Monoclinic Ti2VS3Se3 from first principles

Ti2VS3Se3 was derived from Mo2VS3Se3 (Cm; itself made from MoS2 by substitution) by replacing Mo by Ti.

Method
The geometry is from rev-vdW-DF2 (VASP, 500 eV cutoff) under symmetry constraints. Single-point runs followed with r2SCAN+D3(BJ) (VASP).

Computing times, on virtual CPUs of a shared AMD EPYC server
Method | k-points | One run
rev-vdW-DF2 (VASP) | 10×5×10 | not given
r2SCAN+D3(BJ) (VASP) | 10×5×10 | not given
PBEsol+DMFT (w2dynamics) | 10×6×10 | 15 min on 16 CPUs
One run is the wall time to compute the 9-atom cell from scratch, at fixed geometry with those k-points, plus any analysis of its bands, orbitals and charges, which differs between methods. DMFT's k-points and times are for primitive cells, which can have fewer atoms, and one run covers its bands and all the iterations of its loop.

The formation energy's elemental references include the S8 molecule. The density of states is a broadened average over interpolated bands, and can be 20% or more from the value at the Fermi level itself. The spins were started parallel, and another order may lie lower.

Structure
Monoclinic, Cm (No. 8), with a = 15.372 Å, b = 3.354 Å, c = 7.232 Å, β = 108.4°
S 2a (0.9399, 0, 0.636), 2a (0.8296, 0, 0.902), 2a (0.2833, 0, 0.320)
V 2a (0.3342, 0, 0.668)
Se 2a (0.6163, 0, 0.964), 2a (0.4955, 0, 0.255), 2a (0.1644, 0, 0.597)
Ti 2a (0.9944, 0, 0.991), 2a (0.6742, 0, 0.337)

Properties
Method | Formation energy (eV/atom) | Spin moment per atom (μB) | Volume per atom (Å³) | Density of states at E_F (states/eV per atom)
rev-vdW-DF2 | −1.052 | 0.14 | 19.66 | 0.43
r2SCAN+D3(BJ) | n/a | 0.14 | n/a | 0.30

It has no band gap in rev-vdW-DF2, and the states at the Fermi level are mainly V d and Ti d. Dynamical mean-field theory (PBEsol+DMFT in w2dynamics; U = 3.7 eV and J = 0.57 eV on Ti d; U = 4.9 eV and J = 0.64 eV on V d; a static U of 3 eV on S p and 3 eV on Se p) describes the paramagnet at 600 K. Such results depend on U and J, and some true Mott insulators stay metals. The paramagnet is a metal whose quasiparticles are damped, so its mass enhancement is rough. It has a mass enhancement of 1.7 and unscreened d moments of up to 0.8 μB.